Relaxed structures: SrAgCuSi2

In SrAgCuSi2, one Si atom in 10 was replaced by Zn or Pb. All runs used one cell of 25 atoms, in which the atoms and the lattice relaxed.

SrAgCuSi2 (I-4m2), relaxed in PBEsol:
{"group": "I-4m2", "cell": {"a": 4.24, "c": 10.133}, "sites": [["Ag", "2d", 0, 0.5, 0.75], ["Cu", "2c", 0, 0.5, 0.25], ["Si", "4e", 0, 0, 0.3825], ["Sr", "2a", 0, 0, 0]]}

SrAgCuSi2 (I-4m2), relaxed in HSE06:
{"group": "I-4m2", "cell": {"a": 4.302, "c": 10.247}, "sites": [["Ag", "2d", 0, 0.5, 0.75], ["Cu", "2c", 0, 0.5, 0.25], ["Si", "4e", 0, 0, 0.3851], ["Sr", "2a", 0, 0, 0]]}

Zn substituting for Si in SrAgCuSi2 (I-4m2), 1 in 10, relaxed in r2SCAN:
25
Lattice="6.5025 2.1529 -5.0735 2.1665 -6.4559 -5.0735 -6.5025 -2.1529 -5.0735" pbc="T T T"
Cu 0.003 -6.436 -12.679
Ag 2.149 -4.309 -12.679
Si 2.156 -6.433 -11.297
Sr 4.348 -4.311 -10.163
Sr -0.001 -4.304 -10.099
Si -2.171 -6.438 -8.925
Si 2.163 -6.437 -8.919
Si -2.165 -2.172 -8.919
Si 2.17 -2.17 -8.925
Si 6.502 -2.151 -8.939
Cu -2.34 -4.312 -7.685
Cu 2.338 -4.296 -7.685
Ag -0.001 -6.565 -7.646
Ag 4.353 -2.146 -7.606
Ag 0 -2.043 -7.646
Cu 2.167 0 -7.6
Zn -0.001 -4.304 -6.368
Si -4.363 -4.317 -6.24
Si 4.361 -4.291 -6.24
Si 4.346 -0.022 -6.224
Sr 2.174 -6.448 -5.086
Sr -2.175 -2.16 -5.086
Sr 2.153 -2.144 -5.09
Cu -0.004 -2.172 -2.532
Ag 2.167 0 -2.52

Zn substituting for Si in SrAgCuSi2 (I-4m2), 1 in 10, relaxed in PBEsol:
25
Lattice="6.4265 2.1308 -5.039 2.1414 -6.3902 -5.039 -6.4265 -2.1308 -5.039" pbc="T T T"
Cu 0.006 -6.375 -12.592
Ag 2.127 -4.263 -12.593
Si 2.133 -6.369 -11.234
Sr 4.297 -4.267 -10.09
Sr 0 -4.26 -10.035
Si -2.146 -6.377 -8.861
Si 2.139 -6.376 -8.855
Si -2.14 -2.145 -8.855
Si 2.145 -2.144 -8.861
Si 6.426 -2.129 -8.873
Ag -0.002 -6.487 -7.593
Cu -2.286 -4.267 -7.626
Cu 2.285 -4.254 -7.626
Ag 4.299 -2.126 -7.554
Ag 0.001 -2.033 -7.593
Cu 2.142 0 -7.549
Zn 0 -4.26 -6.311
Si -4.311 -4.271 -6.209
Si 4.31 -4.25 -6.209
Si 4.292 -0.02 -6.195
Sr 2.148 -6.382 -5.05
Sr -2.149 -2.139 -5.05
Sr 2.129 -2.123 -5.051
Cu -0.007 -2.146 -2.514
Ag 2.142 0 -2.506

Zn substituting for Si in SrAgCuSi2 (I-4m2), 1 in 10, relaxed in HSE06:
25
Lattice="6.5398 2.1664 -5.0914 2.1787 -6.4954 -5.0914 -6.5398 -2.1664 -5.0914" pbc="T T T"
Cu -0.002 -6.479 -12.726
Ag 2.159 -4.338 -12.729
Si 2.161 -6.46 -11.311
Sr 4.37 -4.345 -10.199
Sr -0.001 -4.33 -10.127
Si -2.181 -6.471 -8.965
Si 2.172 -6.469 -8.955
Si -2.174 -2.192 -8.955
Si 2.18 -2.19 -8.965
Si 6.539 -2.164 -8.989
Ag -0.002 -6.644 -7.677
Cu -2.39 -4.342 -7.721
Cu 2.388 -4.319 -7.721
Ag 0 -2.017 -7.677
Ag 4.379 -2.156 -7.637
Cu 2.18 0 -7.626
Zn -0.001 -4.33 -6.41
Si -4.397 -4.351 -6.24
Si 4.395 -4.31 -6.24
Si 4.378 -0.035 -6.22
Sr -2.193 -2.169 -5.106
Sr 2.168 -2.15 -5.107
Cu 0 -2.182 -2.543
Ag 2.18 0 -2.523
Sr 0.013 0.004 -0.015

Pb substituting for Si in SrAgCuSi2 (I-4m2), 1 in 10, relaxed in r2SCAN:
25
Lattice="6.5155 2.1701 -5.1579 2.1704 -6.5059 -5.1579 -6.5155 -2.1701 -5.1579" pbc="T T T"
Ag 2.211 -4.336 -12.86
Cu 0.025 -6.495 -12.843
Si 2.176 -6.443 -11.449
Sr -0.001 -4.338 -10.251
Sr 4.359 -4.345 -10.312
Si -2.18 -6.49 -9.116
Si 2.168 -6.482 -9.075
Si -2.17 -2.193 -9.075
Si 2.179 -2.185 -9.116
Si 6.515 -2.167 -8.931
Ag -0.022 -6.815 -7.847
Cu -2.462 -4.344 -7.849
Cu 2.46 -4.331 -7.849
Ag 0.02 -1.86 -7.847
Ag 4.303 -2.169 -7.702
Cu 2.172 0 -7.72
Pb -0.001 -4.338 -6.526
Si -4.403 -4.34 -6.347
Si 4.401 -4.335 -6.347
Si 4.338 -0.062 -6.291
Sr 2.178 -6.493 -5.199
Sr -2.179 -2.182 -5.199
Sr 2.155 -2.16 -5.155
Ag 2.172 0 -2.567
Cu -0.027 -2.18 -2.527

Pb substituting for Si in SrAgCuSi2 (I-4m2), 1 in 10, relaxed in PBEsol:
25
Lattice="6.4466 2.1472 -5.1194 2.1474 -6.4372 -5.1194 -6.4466 -2.1472 -5.1194" pbc="T T T"
Cu 0.028 -6.436 -12.75
Ag 2.186 -4.289 -12.764
Si 2.154 -6.372 -11.371
Sr -0.001 -4.292 -10.175
Sr 4.312 -4.301 -10.235
Si -2.159 -6.424 -9.039
Si 2.145 -6.418 -8.995
Si -2.147 -2.166 -8.995
Si 2.158 -2.159 -9.039
Si 6.446 -2.145 -8.86
Ag -0.024 -6.738 -7.789
Cu -2.428 -4.299 -7.792
Cu 2.427 -4.285 -7.792
Ag 0.022 -1.846 -7.789
Cu 2.149 0 -7.664
Ag 4.258 -2.147 -7.645
Pb -0.001 -4.292 -6.48
Si -4.362 -4.294 -6.308
Si 4.361 -4.29 -6.308
Si 4.291 -0.065 -6.252
Sr 2.155 -6.424 -5.16
Sr -2.157 -2.16 -5.16
Sr 2.133 -2.136 -5.115
Cu -0.03 -2.148 -2.511
Ag 2.149 0 -2.548

Pb substituting for Si in SrAgCuSi2 (I-4m2), 1 in 10, relaxed in HSE06:
25
Lattice="6.5374 2.179 -5.1756 2.1774 -6.5316 -5.1756 -6.5374 -2.179 -5.1756" pbc="T T T"
Cu 0.014 -6.525 -12.896
Ag 2.213 -4.358 -12.907
Si 2.181 -6.475 -11.478
Sr -0.001 -4.355 -10.29
Sr 4.365 -4.367 -10.344
Si -2.187 -6.517 -9.163
Si 2.184 -2.193 -9.163
Si 2.174 -6.507 -9.124
Si -2.177 -2.202 -9.124
Si 6.536 -2.176 -8.987
Ag -0.02 -6.824 -7.866
Cu -2.45 -4.364 -7.871
Cu 2.448 -4.345 -7.871
Ag 0.018 -1.886 -7.866
Ag 4.323 -2.173 -7.732
Cu 2.179 0.001 -7.749
Pb -0.001 -4.355 -6.525
Si -4.406 -4.36 -6.353
Si 4.403 -4.349 -6.353
Si 4.355 -0.056 -6.303
Sr -2.192 -2.182 -5.211
Sr 2.17 -2.163 -5.168
Ag 2.179 0.001 -2.574
Cu -0.016 -2.185 -2.545
Sr 0.012 0.005 -0.036
